Relaxed structures: Fe3Ga

In Fe3Ga, one Fe atom in 24 (next to 8 Fe) was replaced by Mg or Pd. All runs used one cell of 32 atoms, in which the atoms and the lattice relaxed.

Mg substituting for Fe (next to 8 Fe) in Fe3Ga (Fm-3m), 1 in 24, spin-polarized, relaxed in r2SCAN:
{"group": "Fm-3m", "cell": {"a": 11.649}, "sites": [["Fe", "4b", 0, 0, 0.5], ["Fe", "24d", 0, 0.25, 0.25], ["Fe", "32f", 0.1254, 0.1254, 0.3746], ["Fe", "32f", 0.1266, 0.1266, 0.1266], ["Ga", "8c", 0.25, 0.25, 0.25], ["Ga", "24e", 0, 0, 0.2507], ["Mg", "4a", 0, 0, 0]]}

Mg substituting for Fe (next to 8 Fe) in Fe3Ga (Fm-3m), 1 in 24, spin-polarized, relaxed in PBEsol:
{"group": "Fm-3m", "cell": {"a": 11.378}, "sites": [["Fe", "4b", 0, 0, 0.5], ["Fe", "24d", 0, 0.25, 0.25], ["Fe", "32f", 0.1255, 0.1255, 0.3745], ["Fe", "32f", 0.1277, 0.1277, 0.1277], ["Ga", "8c", 0.25, 0.25, 0.25], ["Ga", "24e", 0, 0, 0.2509], ["Mg", "4a", 0, 0, 0]]}

Pd substituting for Fe (next to 8 Fe) in Fe3Ga (Fm-3m), 1 in 24, spin-polarized, relaxed in r2SCAN:
{"group": "Fm-3m", "cell": {"a": 11.647}, "sites": [["Fe", "4b", 0, 0, 0.5], ["Fe", "24d", 0, 0.25, 0.25], ["Fe", "32f", 0.1246, 0.1246, 0.3754], ["Fe", "32f", 0.1274, 0.1274, 0.1274], ["Ga", "8c", 0.25, 0.25, 0.25], ["Ga", "24e", 0, 0, 0.2484], ["Pd", "4a", 0, 0, 0]]}

Pd substituting for Fe (next to 8 Fe) in Fe3Ga (Fm-3m), 1 in 24, spin-polarized, relaxed in PBEsol:
{"group": "Fm-3m", "cell": {"a": 11.385}, "sites": [["Fe", "4b", 0, 0, 0.5], ["Fe", "24d", 0, 0.25, 0.25], ["Fe", "32f", 0.1252, 0.1252, 0.3748], ["Fe", "32f", 0.1279, 0.1279, 0.1279], ["Ga", "8c", 0.25, 0.25, 0.25], ["Ga", "24e", 0, 0, 0.2501], ["Pd", "4a", 0, 0, 0]]}
